Relaxed structures: CoPt2

Films of CoPt2 with (001) faces were cut to different thicknesses. Each has the bulk's composition, and bare surfaces. The in-plane lattice was held at the bulk's, and all atoms relaxed.

CoPt2 (Cmcm), spin-polarized, relaxed in PBEsol (Quantum ESPRESSO):
{"group": "Cmcm", "cell": {"a": 3.759, "b": 11.425, "c": 3.82}, "sites": [["Co", "4c", 0, 0.0793, 0.75], ["Pt", "4c", 0, 0.2539, 0.25], ["Pt", "4c", 0, 0.4217, 0.75]]}

The (001) surface of CoPt2 (Cmcm), 3.8 Å film, spin-polarized, relaxed in PBEsol (Quantum ESPRESSO):
6
Lattice="3.7588 0 0 -1.8794 5.7127 0 0 0 14.9091" pbc="T T F"
Pt 1.879 0.904 6.505
Pt 0 2.873 6.511
Co 1.879 4.772 6.721
Co 0 0.941 8.188
Pt 1.879 2.84 8.399
Pt 0 4.809 8.404

The (001) surface of CoPt2 (Cmcm), 5.7 Å film, spin-polarized, relaxed in PBEsol (Quantum ESPRESSO):
9
Lattice="3.7588 0 0 -1.8794 5.7127 0 0 0 16.8182" pbc="T T F"
Pt 1.879 0.901 6.517
Pt 0 2.869 6.531
Co 1.879 4.819 6.651
Co 0 0.892 8.409
Pt 1.879 2.856 8.409
Pt 0 4.815 8.409
Co 1.879 4.819 10.167
Pt 1.879 0.901 10.301
Pt 0 2.869 10.288

The (001) surface of CoPt2 (Cmcm), 7.6 Å film, spin-polarized, relaxed in PBEsol (Quantum ESPRESSO):
12
Lattice="3.7588 0 0 -1.8794 5.7127 0 0 0 18.7273" pbc="T T F"
Pt 1.879 0.893 6.505
Pt 0 2.878 6.526
Co 1.879 4.792 6.648
Co 0 0.9 8.329
Pt 1.879 2.831 8.411
Pt 0 4.815 8.405
Pt 1.879 0.898 10.323
Pt 0 2.882 10.316
Co 1.879 4.813 10.398
Co 0 0.921 12.079
Pt 1.879 2.834 12.202
Pt 0 4.82 12.223

The (001) surface of CoPt2 (Cmcm), 9.5 Å film, spin-polarized, relaxed in PBEsol (Quantum ESPRESSO):
15
Lattice="3.7588 0 0 -1.8794 5.7127 0 0 0 20.6364" pbc="T T F"
Pt 1.879 0.9 6.513
Pt 0 2.886 6.52
Co 1.879 4.794 6.649
Co 0 0.902 8.352
Pt 1.879 2.834 8.414
Pt 0 4.819 8.4
Pt 1.879 0.897 10.318
Pt 0 2.9 10.318
Co 1.879 4.811 10.318
Pt 1.879 2.834 12.222
Pt 0 4.819 12.236
Co 0 0.902 12.284
Co 1.879 4.794 13.987
Pt 1.879 0.9 14.124
Pt 0 2.886 14.117
